Relaxed structures: Ti4CrPd3

Films of Ti4CrPd3 with (110) faces were cut to different thicknesses. Each has the bulk's composition, and bare surfaces. Indices refer to the conventional cell of the ordered crystal (P4/mmm). The in-plane lattice was held at the bulk's, and all atoms relaxed.

The (110) surface of Ti4CrPd3 (P4/mmm), 4.1 Å film, spin-polarized, relaxed in PBEsol:
16
Lattice="13.7889 0 0 0 4.129 0 0 0 15.0645" pbc="T T F"
Ti 1.602 2.065 6.374
Ti 12.187 2.065 6.374
Pd 3.22 0 6.646
Pd 10.569 0 6.646
Ti 5.077 2.065 6.567
Ti 8.712 2.065 6.567
Pd 6.894 0 6.654
Cr 0 0 6.969
Cr 0 2.065 8.096
Pd 3.22 2.065 8.418
Pd 6.894 2.065 8.41
Pd 10.569 2.065 8.418
Ti 5.077 0 8.497
Ti 8.712 0 8.497
Ti 1.602 0 8.691
Ti 12.187 0 8.691

The (110) surface of Ti4CrPd3 (P4/mmm), 4.1 Å film, spin-polarized, relaxed in r2SCAN (doubtful):
16
Lattice="13.5692 0 0 0 4.2134 0 0 0 15.0645" pbc="T T F"
Ti 1.582 2.107 6.419
Ti 11.987 2.107 6.419
Cr 0 0 6.635
Pd 3.197 0 6.606
Pd 6.785 0 6.599
Pd 10.372 0 6.606
Ti 5.034 2.107 6.555
Ti 8.535 2.107 6.555
Cr 0 2.107 8.43
Ti 5.034 0 8.51
Ti 8.535 0 8.51
Pd 3.197 2.107 8.459
Pd 6.785 2.107 8.465
Pd 10.372 2.107 8.459
Ti 1.582 0 8.645
Ti 11.987 0 8.645

The (110) surface of Ti4CrPd3 (P4/mmm), 6.2 Å film, spin-polarized, relaxed in PBEsol:
24
Lattice="13.7889 0 0 0 4.129 0 0 0 17.1289" pbc="T T F"
Ti 1.45 2.065 6.405
Ti 12.338 2.065 6.405
Cr 0 0 6.519
Pd 3.255 0 6.619
Pd 10.534 0 6.619
Pd 6.894 0 6.663
Ti 5.029 2.065 6.682
Ti 8.759 2.065 6.682
Ti 1.472 0 8.564
Ti 5.075 0 8.564
Ti 8.714 0 8.564
Ti 12.317 0 8.564
Cr 0 2.065 8.564
Pd 3.089 2.065 8.564
Pd 6.894 2.065 8.564
Pd 10.7 2.065 8.564
Ti 5.029 2.065 10.447
Ti 8.759 2.065 10.447
Pd 3.255 0 10.51
Pd 6.894 0 10.466
Pd 10.534 0 10.51
Cr 0 0 10.61
Ti 1.45 2.065 10.724
Ti 12.338 2.065 10.724

The (110) surface of Ti4CrPd3 (P4/mmm), 6.2 Å film, spin-polarized, relaxed in r2SCAN (doubtful):
24
Lattice="13.5692 0 0 0 4.2134 0 0 0 17.1289" pbc="T T F"
Ti 1.572 2.107 6.341
Ti 11.997 2.107 6.341
Cr 0 0 6.528
Ti 5.002 2.107 6.495
Ti 8.567 2.107 6.495
Pd 3.229 0 6.565
Pd 10.341 0 6.565
Pd 6.785 0 6.653
Ti 1.594 0 8.564
Ti 5.004 0 8.564
Ti 8.566 0 8.564
Ti 11.975 0 8.564
Cr 0 2.107 8.564
Pd 3.139 2.107 8.564
Pd 6.785 2.107 8.564
Pd 10.43 2.107 8.564
Pd 6.785 0 10.476
Cr 0 0 10.601
Pd 3.229 0 10.564
Pd 10.341 0 10.564
Ti 5.002 2.107 10.634
Ti 8.567 2.107 10.634
Ti 1.572 2.107 10.788
Ti 11.997 2.107 10.788

The (110) surface of Ti4CrPd3 (P4/mmm), 8.3 Å film, spin-polarized, relaxed in PBEsol:
32
Lattice="13.7889 0 0 0 4.129 0 0 0 19.1934" pbc="T T F"
Ti 1.457 2.065 6.342
Ti 12.331 2.065 6.342
Cr 0 0 6.52
Pd 3.309 0 6.633
Pd 10.48 0 6.633
Ti 5.06 2.065 6.678
Ti 8.729 2.065 6.678
Pd 6.894 0 6.768
Ti 1.452 0 8.504
Ti 12.337 0 8.504
Cr 0 2.065 8.468
Pd 3.11 2.065 8.55
Pd 6.894 2.065 8.61
Pd 10.679 2.065 8.55
Ti 5.021 0 8.654
Ti 8.768 0 8.654
Ti 5.021 2.065 10.54
Ti 8.768 2.065 10.54
Pd 3.11 0 10.643
Pd 6.894 0 10.584
Pd 10.679 0 10.643
Cr 0 0 10.726
Ti 1.452 2.065 10.689
Ti 12.337 2.065 10.689
Pd 6.894 2.065 12.425
Ti 5.06 0 12.515
Ti 8.729 0 12.515
Pd 3.309 2.065 12.561
Pd 10.48 2.065 12.561
Cr 0 2.065 12.673
Ti 1.457 0 12.851
Ti 12.331 0 12.851

The (110) surface of Ti4CrPd3 (P4/mmm), 8.3 Å film, spin-polarized, relaxed in r2SCAN (doubtful):
32
Lattice="13.5692 0 0 0 4.2134 0 0 0 19.1934" pbc="T T F"
Ti 1.574 2.107 6.284
Ti 11.995 2.107 6.284
Cr 0 0 6.415
Ti 5.007 2.107 6.525
Ti 8.562 2.107 6.525
Pd 3.196 0 6.56
Pd 10.373 0 6.56
Pd 6.785 0 6.698
Cr 0 2.107 8.39
Ti 1.481 0 8.52
Ti 12.088 0 8.52
Pd 3.111 2.107 8.538
Pd 10.458 2.107 8.538
Ti 4.956 0 8.569
Ti 8.613 0 8.569
Pd 6.785 2.107 8.609
Pd 6.785 0 10.584
Ti 4.956 2.107 10.624
Ti 8.613 2.107 10.624
Pd 3.111 0 10.655
Pd 10.458 0 10.655
Ti 1.481 2.107 10.673
Ti 12.088 2.107 10.673
Cr 0 0 10.803
Pd 6.785 2.107 12.495
Pd 3.196 2.107 12.633
Pd 10.373 2.107 12.633
Ti 5.007 0 12.669
Ti 8.562 0 12.669
Cr 0 2.107 12.779
Ti 1.574 0 12.909
Ti 11.995 0 12.909

The (110) surface of Ti4CrPd3 (P4/mmm), 10.3 Å film, spin-polarized, relaxed in PBEsol:
40
Lattice="13.7889 0 0 0 4.129 0 0 0 21.2578" pbc="T T F"
Ti 1.471 2.065 6.324
Ti 12.318 2.065 6.324
Cr 0 0 6.471
Pd 3.316 0 6.627
Pd 10.473 0 6.627
Ti 5.092 2.065 6.698
Ti 8.697 2.065 6.698
Pd 6.894 0 6.813
Cr 0 2.065 8.431
Ti 1.447 0 8.47
Ti 12.342 0 8.47
Pd 3.135 2.065 8.543
Pd 10.654 2.065 8.543
Ti 5.037 0 8.654
Ti 8.752 0 8.654
Pd 6.894 2.065 8.701
Cr 0 0 10.629
Pd 3.125 0 10.629
Pd 6.894 0 10.629
Pd 10.664 0 10.629
Ti 1.428 2.065 10.629
Ti 4.968 2.065 10.629
Ti 8.821 2.065 10.629
Ti 12.361 2.065 10.629
Ti 5.037 0 12.604
Ti 8.752 0 12.604
Pd 6.894 2.065 12.557
Pd 3.135 2.065 12.714
Pd 10.654 2.065 12.714
Ti 1.447 0 12.788
Ti 12.342 0 12.788
Cr 0 2.065 12.827
Pd 6.894 0 14.445
Pd 3.316 0 14.631
Pd 10.473 0 14.631
Ti 5.092 2.065 14.56
Ti 8.697 2.065 14.56
Cr 0 0 14.787
Ti 1.471 2.065 14.934
Ti 12.318 2.065 14.934

The (110) surface of Ti4CrPd3 (P4/mmm), 10.3 Å film, spin-polarized, relaxed in r2SCAN (doubtful):
40
Lattice="13.5692 0 0 0 4.2134 0 0 0 21.2578" pbc="T T F"
Ti 1.602 2.107 6.237
Ti 11.967 2.107 6.237
Cr 0 0 6.355
Pd 3.234 0 6.532
Pd 10.336 0 6.532
Ti 5.029 2.107 6.508
Ti 8.54 2.107 6.508
Pd 6.785 0 6.71
Cr 0 2.107 8.332
Ti 1.495 0 8.459
Ti 12.074 0 8.459
Pd 3.118 2.107 8.512
Pd 10.452 2.107 8.512
Ti 4.967 0 8.567
Ti 8.602 0 8.567
Pd 6.785 2.107 8.648
Cr 0 0 10.629
Pd 3.12 0 10.629
Pd 6.785 0 10.629
Pd 10.449 0 10.629
Ti 1.434 2.107 10.629
Ti 4.929 2.107 10.629
Ti 8.64 2.107 10.629
Ti 12.136 2.107 10.629
Pd 6.785 2.107 12.609
Ti 4.967 0 12.69
Ti 8.602 0 12.69
Pd 3.118 2.107 12.746
Pd 10.452 2.107 12.746
Ti 1.495 0 12.799
Ti 12.074 0 12.799
Cr 0 2.107 12.926
Pd 6.785 0 14.547
Pd 3.234 0 14.725
Pd 10.336 0 14.725
Ti 5.029 2.107 14.75
Ti 8.54 2.107 14.75
Cr 0 0 14.902
Ti 1.602 2.107 15.021
Ti 11.967 2.107 15.021
